Hexagonal Hf3Zr3CoAlIn from first principles

Hf3Zr3CoAlIn was built from Zr6CoIn2 (P-62m) by replacing 50% of the Zr by Hf in an ordered pattern, then replacing 50% of the In by Al in an ordered pattern.

Method
We optimised the atoms and lattice with plane-wave r2SCAN in VASP, keeping the symmetry. For comparison we relaxed it with PBEsol (VASP) and the machine-learned potential MACE-MPA-0.

Computing times, on virtual CPUs of a shared AMD EPYC server
Method | k-points | One run
r2SCAN (VASP) | 5×5×10 | not given
PBEsol (VASP) | 5×5×10 | not given
rSCAN (GPAW) | 5×5×10 | 7.4 min on 8 CPUs
mBEEF (VASP) | 5×5×10 | not given
MACE-MPA-0 | n/a | under 1 s on 1 CPU
PBEsol+DMFT (w2dynamics) | 10×6×6 | not given
One run is the wall time to compute the 9-atom cell from scratch, at fixed geometry with those k-points, plus any analysis of its bands, orbitals and charges, which differs between methods. DMFT's k-points and times are for primitive cells, which can have fewer atoms, and one run covers its bands and all the iterations of its loop.

The properties listed below are for a state with no moment on Co. Optical values are for the mean permittivity over polarisations, from direct transitions, broadened by 0.1 eV or more, and lack excitons, local fields and phonons. They have a k-mesh of their own (8×8×14), which can leave them a few per cent off. Free electrons have Gaussian fillings of 0.2 eV here, and an assumed damping of 0.1 eV. In tests on known metals, the reflectance of orange or red light was typically 5 points off, but up to 30 in coloured ones such as copper and gold. In tests on known crystals, the index and extinction at 193 nm were typically 0.1 off, and at times 0.6.

Properties
Property | r2SCAN | PBEsol | MACE-MPA-0
Formation energy (eV/atom) | −0.284 | −0.289 | −0.260
Volume per atom (Å³) | 20.36 | 19.78 | 20.39
Reflectance at 589 nm (%) | 52.3 | 54.8 | n/a
Refractive index at 589 nm | 3.18 | 3.10 | n/a
Extinction coefficient at 193 nm | 1.97 | 1.95 | n/a
Bulk modulus (GPa) | n/a | n/a | 108

It has no band gap in r2SCAN, and the states at the Fermi level are mainly Hf d and Zr d. Dynamical mean-field theory (PBEsol+DMFT in w2dynamics; U = 7.3 eV and J = 0.88 eV on Co d) describes the paramagnet at 600 K. Such results depend on U and J. The paramagnet is a Fermi liquid. It has a mass enhancement of 1.0 and no large unscreened d moment.

Stability
At 0 K, MACE-MPA-0 finds it unstable, with imaginary vibration in a supercell of 36 atoms (down to 46i cm⁻¹).

Structure
The crystal is hexagonal (P-6). Its primitive cell in extended XYZ format, in Å:
9
Lattice="7.9772 0 0 -3.9886 6.9085 0 0 0 3.3248" pbc="T T T"
Co 0 0 0
Hf -0.841 6.814 0
Hf 2.332 4.23 0
Hf -1.492 2.774 0
Zr 2.019 6.896 1.662
Zr 0.974 1.712 1.662
Zr -2.993 5.209 1.662
Al 0 4.606 1.662
In 3.989 2.303 1.662